Crystal record: CoRu3Cu3 (Imm2)

This crystal was built from CoNi3Cu3 (Imm2; itself made from Cu by substitution) by replacing Ni by Ru.

How was it computed?
r2SCAN: meta-GGA DFT (VASP), gave the structure
PBEsol: plane-wave DFT (VASP), relaxed for itself
PET-OMat-S: machine-learned potential, relaxed for itself

Computing times, on virtual CPUs of a shared Intel Xeon server
Method | k-points | One run
r2SCAN (VASP) | 14×14×14 | 23 min on 16 CPUs
PBEsol (VASP) | 14×14×14 | 6.6 min on 16 CPUs
PET-OMat-S | n/a | under 1 s on 1 CPU
One run is the wall time to compute the 7-atom cell from scratch, at fixed geometry with those k-points, plus any analysis of its bands, orbitals and charges, which differs between methods.

r2SCAN tends to overstate a metal's moments. The density of states is a broadened average over interpolated bands, and can be 20% or more from the value at the Fermi level itself. The spins were started parallel, and another order may lie lower.

Where are the atoms?
The crystal is orthorhombic (Imm2). Its primitive cell in fractional coordinates:
a, b, c = 2.658, 3.662, 9.365 Å; α, β, γ = 101.28°, 98.16°, 90°
Co 0.2827 0.2827 0.5653
Ru 0.5707 0.5707 0.1413
Ru 0.8577 0.8577 0.7154
Ru 0.4264 0.4264 0.8528
Cu 0.0028 0.0028 0.0056
Cu 0.1455 0.1455 0.291
Cu 0.7143 0.7143 0.4286

What does the calculation predict?
Property | r2SCAN | PBEsol | PET-OMat-S
Formation energy (eV/atom) | 0.234 | 0.256 | 0.249
Spin moment per atom (μB) | 0.51 | 0.19 | n/a
Volume per atom (Å³) | 12.64 | 12.23 | 12.71
Bulk modulus (GPa) | n/a | n/a | 187
Density of states within 0.4 eV of E_F (states/eV per atom) | 0.77 | 1.11 | n/a

It has no band gap in r2SCAN, and the states at the Fermi level are mainly Ru d.

What is known of its stability?
At 0 K, PET-OMat-S finds no imaginary vibration in a supercell of 56 atoms. In r2SCAN it is unstable against its elements.